Relaxed structures: Ti4C3N

Biaxial strain was applied to Ti4C3N in the (001) plane. Positive strain is tensile. The atoms and the rest of the lattice relaxed, so that the only stress is the imposed one.

Ti4C3N (Pm-3m), -1.6% biaxial strain in the (001) plane, relaxed in PBEsol (VASP):
{"group": "P4/mmm", "cell": {"a": 4.202, "c": 4.302}, "sites": [["C", "1c", 0.5, 0.5, 0], ["C", "2e", 0, 0.5, 0.5], ["N", "1a", 0, 0, 0], ["Ti", "1b", 0, 0, 0.5], ["Ti", "1d", 0.5, 0.5, 0.5], ["Ti", "2f", 0, 0.5, 0]]}

Ti4C3N (Pm-3m), -0.8% biaxial strain in the (001) plane, relaxed in PBEsol (VASP):
{"group": "P4/mmm", "cell": {"a": 4.237, "c": 4.286}, "sites": [["C", "1c", 0.5, 0.5, 0], ["C", "2e", 0, 0.5, 0.5], ["N", "1a", 0, 0, 0], ["Ti", "1b", 0, 0, 0.5], ["Ti", "1d", 0.5, 0.5, 0.5], ["Ti", "2f", 0, 0.5, 0]]}

Ti4C3N (Pm-3m), +0.8% biaxial strain in the (001) plane, relaxed in PBEsol (VASP):
{"group": "P4/mmm", "cell": {"a": 4.305, "c": 4.256}, "sites": [["C", "1c", 0.5, 0.5, 0], ["C", "2e", 0, 0.5, 0.5], ["N", "1a", 0, 0, 0], ["Ti", "1b", 0, 0, 0.5], ["Ti", "1d", 0.5, 0.5, 0.5], ["Ti", "2f", 0, 0.5, 0]]}

Ti4C3N (Pm-3m), +1.6% biaxial strain in the (001) plane, relaxed in PBEsol (VASP):
{"group": "P4/mmm", "cell": {"a": 4.339, "c": 4.242}, "sites": [["C", "1c", 0.5, 0.5, 0], ["C", "2e", 0, 0.5, 0.5], ["N", "1a", 0, 0, 0], ["Ti", "1b", 0, 0, 0.5], ["Ti", "1d", 0.5, 0.5, 0.5], ["Ti", "2f", 0, 0.5, 0]]}

Ti4C3N (Pm-3m), +1.6% biaxial strain in the (001) plane, relaxed in PBE (Quantum ESPRESSO):
{"group": "P4/mmm", "cell": {"a": 4.378, "c": 4.277}, "sites": [["C", "1c", 0.5, 0.5, 0], ["C", "2e", 0, 0.5, 0.5], ["N", "1a", 0, 0, 0], ["Ti", "1b", 0, 0, 0.5], ["Ti", "1d", 0.5, 0.5, 0.5], ["Ti", "2f", 0, 0.5, 0]]}

Ti4C3N (Pm-3m), +1.6% biaxial strain in the (001) plane, other dimensions held, relaxed in PBEsol (VASP):
{"group": "P4/mmm", "cell": {"a": 4.339, "c": 4.271}, "sites": [["C", "1c", 0.5, 0.5, 0], ["C", "2e", 0, 0.5, 0.5], ["N", "1a", 0, 0, 0], ["Ti", "1b", 0, 0, 0.5], ["Ti", "1d", 0.5, 0.5, 0.5], ["Ti", "2f", 0, 0.5, 0]]}
